Relaxed structures: Mn2AuCuN

In Mn2AuCuN, every Mn atom was replaced by Co or Ni. Each began in the structure of Mn2AuCuN, and the atoms and the lattice relaxed within its symmetry.

Mn2AuCuN (P4/mmm), spin-polarized, relaxed in BEEF-vdW (VASP):
{"group": "P4/mmm", "cell": {"a": 4.0, "c": 4.077}, "sites": [["Au", "1c", 0.5, 0.5, 0], ["Cu", "1a", 0, 0, 0], ["Mn", "2e", 0, 0.5, 0.5], ["N", "1b", 0, 0, 0.5]]}

Mn2AuCuN (P4/mmm), spin-polarized, relaxed in r2SCAN (VASP):
{"group": "P4/mmm", "cell": {"a": 4.032, "c": 3.952}, "sites": [["Au", "1c", 0.5, 0.5, 0], ["Cu", "1a", 0, 0, 0], ["Mn", "2e", 0, 0.5, 0.5], ["N", "1b", 0, 0, 0.5]]}

Co2AuCuN (P4/mmm), spin-polarized, not the ground state, relaxed in BEEF-vdW (VASP):
{"group": "P4/mmm", "cell": {"a": 3.762, "c": 4.154}, "sites": [["Au", "1c", 0.5, 0.5, 0], ["Co", "2e", 0, 0.5, 0.5], ["Cu", "1a", 0, 0, 0], ["N", "1b", 0, 0, 0.5]]}

Co2AuCuN (P4/mmm), spin-polarized, not the ground state, relaxed in r2SCAN (VASP):
{"group": "P4/mmm", "cell": {"a": 3.779, "c": 4.055}, "sites": [["Au", "1c", 0.5, 0.5, 0], ["Co", "2e", 0, 0.5, 0.5], ["Cu", "1a", 0, 0, 0], ["N", "1b", 0, 0, 0.5]]}

Ni2AuCuN (P4/mmm), relaxed in PBEsol (VASP):
{"group": "P4/mmm", "cell": {"a": 3.752, "c": 3.92}, "sites": [["Au", "1c", 0.5, 0.5, 0], ["Cu", "1a", 0, 0, 0], ["N", "1b", 0, 0, 0.5], ["Ni", "2e", 0, 0.5, 0.5]]}
